Relaxed structures: TiSn2Se6

In TiSn2Se6, one Se atom in 24 (site 3 of 3) was replaced by P or As. All runs used one cell of 36 atoms, in which the atoms and the lattice relaxed.

TiSn2Se6 (P-3m1), relaxed in r2SCAN+D3(BJ) (our DFT code):
{"group": "P-3m1", "cell": {"a": 3.747, "c": 18.503}, "sites": [["Se", "2d", "1/3", "2/3", 0.0775], ["Se", "2d", "1/3", "2/3", 0.415], ["Se", "2d", "1/3", "2/3", 0.7577], ["Sn", "2c", 0, 0, 0.3287], ["Ti", "1a", 0, 0, 0]]}

TiSn2Se6 (P-3m1), relaxed in LDA+U (our DFT code):
{"group": "P-3m1", "cell": {"a": 3.73, "c": 17.76}, "sites": [["Se", "2d", "1/3", "2/3", 0.0808], ["Se", "2d", "1/3", "2/3", 0.4201], ["Se", "2d", "1/3", "2/3", 0.7598], ["Sn", "2c", 0, 0, 0.3301], ["Ti", "1a", 0, 0, 0]]}

P substituting for Se (site 3 of 3) in TiSn2Se6 (P-3m1), 1 in 24, spin-polarized, relaxed in r2SCAN+D3(BJ) (our DFT code):
{"group": "P3m1", "cell": {"a": 7.46, "c": 18.561}, "sites": [["P", "1a", 0, 0, 0.5864], ["Se", "1a", 0, 0, 0.2425], ["Se", "1a", 0, 0, 0.9233], ["Se", "1b", "1/3", "2/3", 0.0784], ["Se", "1b", "1/3", "2/3", 0.4154], ["Se", "1b", "1/3", "2/3", 0.7533], ["Se", "3d", 0.332, 0.166, 0.0778], ["Se", "3d", 0.3326, 0.1663, 0.4155], ["Se", "3d", 0.3379, 0.1689, 0.7593], ["Se", "3d", 0.5002, 0.0003, 0.2427], ["Se", "3d", 0.5004, 0.0009, 0.9226], ["Se", "3d", 0.5012, 0.0023, 0.5833], ["Sn", "1c", "2/3", "1/3", 0.3296], ["Sn", "1c", "2/3", "1/3", 0.671], ["Sn", "3d", 0.1622, 0.3244, 0.6695], ["Sn", "3d", 0.1666, 0.3333, 0.329], ["Ti", "1c", "2/3", "1/3", 0.0066], ["Ti", "3d", 0.1694, 0.3388, 0.9981]]}

P substituting for Se (site 3 of 3) in TiSn2Se6 (P-3m1), 1 in 24, spin-polarized, relaxed in PBE+D3(BJ) (VASP):
{"group": "P3m1", "cell": {"a": 7.494, "c": 17.538}, "sites": [["P", "1a", 0, 0, 0.5819], ["Se", "1a", 0, 0, 0.2371], ["Se", "1a", 0, 0, 0.9175], ["Se", "1b", "1/3", "2/3", 0.0814], ["Se", "1b", "1/3", "2/3", 0.4225], ["Se", "1b", "1/3", "2/3", 0.7565], ["Se", "3d", 0.3293, 0.1647, 0.4235], ["Se", "3d", 0.333, 0.1665, 0.0815], ["Se", "3d", 0.3348, 0.1674, 0.7646], ["Se", "3d", 0.5003, 0.0007, 0.9176], ["Se", "3d", 0.5011, 0.0021, 0.2383], ["Se", "3d", 0.5028, 0.0055, 0.5773], ["Sn", "1c", "2/3", "1/3", 0.3329], ["Sn", "1c", "2/3", "1/3", 0.6727], ["Sn", "3d", 0.162, 0.324, 0.667], ["Sn", "3d", 0.1666, 0.3331, 0.3301], ["Ti", "1c", "2/3", "1/3", 0.9998], ["Ti", "3d", 0.1665, 0.3331, 0.9994]]}

P substituting for Se (site 3 of 3) in TiSn2Se6 (P-3m1), 1 in 24, spin-polarized, relaxed in LDA+U (our DFT code) (doubtful: it relaxed to a cell whose proportions differ from the given one's by over 8%):
{"group": "P3m1", "cell": {"a": 7.499, "c": 17.161}, "sites": [["P", "1a", 0, 0, 0.5769], ["Se", "1a", 0, 0, 0.2413], ["Se", "1a", 0, 0, 0.9162], ["Se", "1b", "1/3", "2/3", 0.0819], ["Se", "1b", "1/3", "2/3", 0.4273], ["Se", "1b", "1/3", "2/3", 0.7511], ["Se", "3d", 0.3263, 0.1631, 0.4292], ["Se", "3d", 0.3326, 0.1663, 0.76], ["Se", "3d", 0.3334, 0.1667, 0.0817], ["Se", "3d", 0.5, 0.0001, 0.916], ["Se", "3d", 0.5021, 0.0042, 0.2434], ["Se", "3d", 0.5037, 0.0074, 0.5731], ["Sn", "1c", "2/3", "1/3", 0.3397], ["Sn", "1c", "2/3", "1/3", 0.6701], ["Sn", "3d", 0.1622, 0.3244, 0.6619], ["Sn", "3d", 0.1665, 0.333, 0.3346], ["Ti", "1c", "2/3", "1/3", 0.9989], ["Ti", "3d", 0.1666, 0.3333, 0.9989]]}

As substituting for Se (site 3 of 3) in TiSn2Se6 (P-3m1), 1 in 24, spin-polarized, relaxed in r2SCAN+D3(BJ) (our DFT code):
{"group": "P3m1", "cell": {"a": 7.471, "c": 18.586}, "sites": [["As", "1a", 0, 0, 0.5806], ["Se", "1a", 0, 0, 0.2422], ["Se", "1a", 0, 0, 0.9226], ["Se", "1b", "1/3", "2/3", 0.0771], ["Se", "1b", "1/3", "2/3", 0.4146], ["Se", "1b", "1/3", "2/3", 0.755], ["Se", "3d", 0.0004, 0.5002, 0.2421], ["Se", "3d", 0.0012, 0.5006, 0.9234], ["Se", "3d", 0.3337, 0.1668, 0.4145], ["Se", "3d", 0.3341, 0.1671, 0.0781], ["Se", "3d", 0.3384, 0.1692, 0.7598], ["Se", "3d", 0.5004, 0.0009, 0.5843], ["Sn", "1c", "2/3", "1/3", 0.3281], ["Sn", "1c", "2/3", "1/3", 0.6709], ["Sn", "3d", 0.1633, 0.3267, 0.6715], ["Sn", "3d", 0.1667, 0.3333, 0.3284], ["Ti", "1c", "2/3", "1/3", 0.994], ["Ti", "3d", 0.1639, 0.3278, 0.0027]]}

As substituting for Se (site 3 of 3) in TiSn2Se6 (P-3m1), 1 in 24, spin-polarized, relaxed in PBE+D3(BJ) (VASP):
{"group": "P3m1", "cell": {"a": 7.468, "c": 17.96}, "sites": [["As", "1a", 0, 0, 0.5752], ["Se", "1a", 0, 0, 0.2383], ["Se", "1a", 0, 0, 0.9179], ["Se", "1b", "1/3", "2/3", 0.0786], ["Se", "1b", "1/3", "2/3", 0.4194], ["Se", "1b", "1/3", "2/3", 0.7588], ["Se", "3d", 0.0001, 0.5, 0.5793], ["Se", "3d", 0.0002, 0.5001, 0.9207], ["Se", "3d", 0.0013, 0.5007, 0.238], ["Se", "3d", 0.3325, 0.1662, 0.082], ["Se", "3d", 0.3339, 0.1669, 0.4197], ["Se", "3d", 0.3394, 0.1697, 0.7638], ["Sn", "1c", "2/3", "1/3", 0.328], ["Sn", "1c", "2/3", "1/3", 0.6699], ["Sn", "3d", 0.163, 0.326, 0.6712], ["Sn", "3d", 0.1666, 0.3332, 0.329], ["Ti", "1c", "2/3", "1/3", 0.9937], ["Ti", "3d", 0.1628, 0.3255, 0.003]]}

As substituting for Se (site 3 of 3) in TiSn2Se6 (P-3m1), 1 in 24, spin-polarized, relaxed in LDA+U (our DFT code):
{"group": "P3m1", "cell": {"a": 7.432, "c": 17.82}, "sites": [["As", "1a", 0, 0, 0.5734], ["Se", "1a", 0, 0, 0.241], ["Se", "1a", 0, 0, 0.9194], ["Se", "1b", "1/3", "2/3", 0.0814], ["Se", "1b", "1/3", "2/3", 0.4209], ["Se", "1b", "1/3", "2/3", 0.7555], ["Se", "3d", 0.0003, 0.5001, 0.2411], ["Se", "3d", 0.333, 0.1665, 0.0817], ["Se", "3d", 0.3332, 0.1666, 0.4215], ["Se", "3d", 0.3396, 0.1698, 0.7608], ["Se", "3d", 0.5001, 0.0002, 0.9199], ["Se", "3d", 0.5003, 0.0006, 0.5776], ["Sn", "1c", "2/3", "1/3", 0.3308], ["Sn", "1c", "2/3", "1/3", 0.6677], ["Sn", "3d", 0.1631, 0.3261, 0.6687], ["Sn", "3d", 0.1666, 0.3333, 0.3311], ["Ti", "1c", "2/3", "1/3", 0.0008], ["Ti", "3d", 0.1667, 0.3334, 0.0006]]}
